Relaxed structures: Hf2CrSi2

In Hf2CrSi2, a fraction x of the Hf atoms was replaced by Ti. Every composition used one cell of 10 atoms with 4 of these sites, and the atoms and the lattice relaxed.

Hf2CrSi2 (P4/mbm), relaxed in SG4 (VASP):
{"group": "P4/mbm", "cell": {"a": 6.418, "c": 3.805}, "sites": [["Cr", "2b", 0, 0, 0.5], ["Hf", "4g", 0.1738, 0.6738, 0], ["Si", "4h", 0.1318, 0.3682, 0.5]]}

Hf2CrSi2 (P4/mbm), relaxed in HSE06 (our DFT code):
{"group": "P4/mbm", "cell": {"a": 6.482, "c": 3.791}, "sites": [["Cr", "2b", 0, 0, 0.5], ["Hf", "4g", 0.1754, 0.6754, 0], ["Si", "4h", 0.1296, 0.3704, 0.5]]}

Hf2CrSi2 (P4/mbm), relaxed in LDA (SIESTA):
{"group": "P4/mbm", "cell": {"a": 6.364, "c": 3.771}, "sites": [["Cr", "2b", 0, 0, 0.5], ["Hf", "4g", 0.1738, 0.6738, 0], ["Si", "4h", 0.1321, 0.3679, 0.5]]}

Hf3TiCr2Si4 (Amm2), relaxed in HSE06 (our DFT code):
{"group": "Amm2", "cell": {"a": 3.735, "b": 9.204, "c": 8.979}, "sites": [["Cr", "4e", 0.5, 0.249, 0.2515], ["Hf", "2a", 0, 0, 0.328], ["Hf", "4d", 0, 0.176, 0.9963], ["Si", "2b", 0.5, 0, 0.1273], ["Si", "2b", 0.5, 0, 0.8601], ["Si", "4e", 0.5, 0.1275, 0.508], ["Ti", "2a", 0, 0, 0.6729]]}

HfTiCrSi2 (Cmmm), relaxed in SG4 (VASP):
{"group": "Cmmm", "cell": {"a": 8.797, "b": 9.131, "c": 3.68}, "sites": [["Cr", "4f", 0.25, 0.25, 0.5], ["Hf", "4i", 0, 0.1751, 0], ["Si", "4h", 0.1387, 0, 0.5], ["Si", "4j", 0, 0.3725, 0.5], ["Ti", "4g", 0.1686, 0.5, 0]]}

HfTiCrSi2 (Cmmm), relaxed in r2SCAN (our DFT code):
{"group": "Cmmm", "cell": {"a": 8.843, "b": 9.176, "c": 3.696}, "sites": [["Cr", "4f", 0.25, 0.25, 0.5], ["Hf", "4i", 0, 0.1757, 0], ["Si", "4h", 0.1378, 0, 0.5], ["Si", "4j", 0, 0.3731, 0.5], ["Ti", "4g", 0.1691, 0.5, 0]]}

HfTiCrSi2 (Cmmm), relaxed in HSE06 (our DFT code):
{"group": "Cmmm", "cell": {"a": 8.807, "b": 9.21, "c": 3.679}, "sites": [["Cr", "4f", 0.25, 0.25, 0.5], ["Hf", "4i", 0, 0.1766, 0], ["Si", "4h", 0.1378, 0, 0.5], ["Si", "4j", 0, 0.3743, 0.5], ["Ti", "4g", 0.1694, 0.5, 0]]}

HfTiCrSi2 (Cmmm), relaxed in LDA (SIESTA):
{"group": "Cmmm", "cell": {"a": 8.731, "b": 9.062, "c": 3.644}, "sites": [["Cr", "4f", 0.25, 0.25, 0.5], ["Hf", "4i", 0, 0.175, 0], ["Si", "4h", 0.1389, 0, 0.5], ["Si", "4j", 0, 0.3721, 0.5], ["Ti", "4g", 0.1689, 0.5, 0]]}

HfTi3Cr2Si4 (Amm2), relaxed in r2SCAN (our DFT code):
{"group": "Amm2", "cell": {"a": 3.621, "b": 8.876, "c": 9.033}, "sites": [["Cr", "4e", 0.5, 0.2494, 0.2481], ["Hf", "2a", 0, 0, 0.1729], ["Si", "2b", 0.5, 0, 0.376], ["Si", "2b", 0.5, 0, 0.6353], ["Si", "4e", 0.5, 0.1351, 0.9929], ["Ti", "2a", 0, 0, 0.8259], ["Ti", "4d", 0, 0.1702, 0.504]]}

HfTi3Cr2Si4 (Amm2), relaxed in HSE06 (our DFT code):
{"group": "Amm2", "cell": {"a": 3.598, "b": 8.843, "c": 9.046}, "sites": [["Cr", "4e", 0.5, 0.2497, 0.2483], ["Hf", "2a", 0, 0, 0.1738], ["Si", "2b", 0.5, 0, 0.3771], ["Si", "2b", 0.5, 0, 0.6345], ["Si", "4e", 0.5, 0.1349, 0.9927], ["Ti", "2a", 0, 0, 0.825], ["Ti", "4d", 0, 0.1705, 0.5038]]}

Ti2CrSi2 (P4/mbm), relaxed in SG4 (VASP):
{"group": "P4/mbm", "cell": {"a": 6.267, "c": 3.513}, "sites": [["Cr", "2b", 0, 0, 0.5], ["Si", "4h", 0.1332, 0.3668, 0.5], ["Ti", "4g", 0.1707, 0.6707, 0]]}

Ti2CrSi2 (P4/mbm), relaxed in r2SCAN (our DFT code):
{"group": "P4/mbm", "cell": {"a": 6.29, "c": 3.541}, "sites": [["Cr", "2b", 0, 0, 0.5], ["Si", "4h", 0.1325, 0.3675, 0.5], ["Ti", "4g", 0.1713, 0.6713, 0]]}

Ti2CrSi2 (P4/mbm), relaxed in HSE06 (our DFT code):
{"group": "P4/mbm", "cell": {"a": 6.275, "c": 3.513}, "sites": [["Cr", "2b", 0, 0, 0.5], ["Si", "4h", 0.132, 0.368, 0.5], ["Ti", "4g", 0.1718, 0.6718, 0]]}

Ti2CrSi2 (P4/mbm), relaxed in LDA (SIESTA):
{"group": "P4/mbm", "cell": {"a": 6.224, "c": 3.482}, "sites": [["Cr", "2b", 0, 0, 0.5], ["Si", "4h", 0.1335, 0.3665, 0.5], ["Ti", "4g", 0.171, 0.671, 0]]}
